Computed properties of CoNiCu4 (P3m1)

The starting structure is that of Cu (Fm-3m), with 1/6 of the Cu replaced by Ni and 1/6 of the Cu replaced by Co in one ordered arrangement.

Our DFT code relaxed the cell in PBEsol, with our DFT code's soft PAW datasets, plane waves to 420 eV, Gaussian smearing of 0.1 eV. That geometry also served for the hybrid HSE06 (our DFT code) and r2SCAN (VASP). A copy was also relaxed with the machine-learned potential PET-OMat-S.

Computing times, on virtual CPUs of a shared AMD EPYC server
Method | k-points | One run
PBEsol (our DFT code) | 16×16×3 | 85 s on 1 CPU
r2SCAN (VASP) | 16×16×3 | not given
HSE06 (our DFT code) | 15×15×3 | 74 s on 12 CPUs
PET-OMat-S | n/a | under 1 s on 1 CPU
One run is the wall time to compute the 6-atom cell from scratch, at fixed geometry with those k-points, plus any analysis of its bands, orbitals and charges, which differs between methods.

HSE06 tends to make a metal's bands too wide and its moments too large, so a GGA is often nearer to measurement. The density of states is a broadened average over interpolated bands, and can be 20% or more from the value at the Fermi level itself. The spins were started parallel, and another order may lie lower.

The crystal is trigonal, P3m1 (No. 156), with a = 2.489 Å, c = 12.278 Å. Its sites are Co 1a (0, 0, 0.4955); Ni 1c (2/3, 1/3, 0.3370); Cu 1a (0, 0, 0.0014), 1b (1/3, 2/3, 0.1702), 1b (1/3, 2/3, 0.6635), 1c (2/3, 1/3, 0.8325).

At 0 K, PBEsol finds no imaginary vibration at the zone centre. In PBEsol it is unstable against its elements.

Formation energy (eV/atom): PBEsol gives 0.033, PET-OMat-S gives 0.029
Spin moment per atom (μB): PBEsol gives 0.35, HSE06 gives 0.45, r2SCAN gives 0.42
Volume per atom (Å³): PBEsol gives 10.98, PET-OMat-S gives 11.45
Bulk modulus (GPa): PBEsol gives 188, PET-OMat-S gives 159
Density of states at E_F (states/eV per atom): PBEsol gives 0.72, HSE06 gives 0.29, r2SCAN gives 0.58
Shear modulus (GPa): PBEsol gives 74, PET-OMat-S gives 61
Debye temperature from elasticity (K): PBEsol gives 423, PET-OMat-S gives 386
Highest phonon at Γ (cm⁻¹): PBEsol gives 293, PET-OMat-S gives 281

It has no band gap in PBEsol, and the states at the Fermi level are mainly Co d and Ni d. It has none in HSE06 either.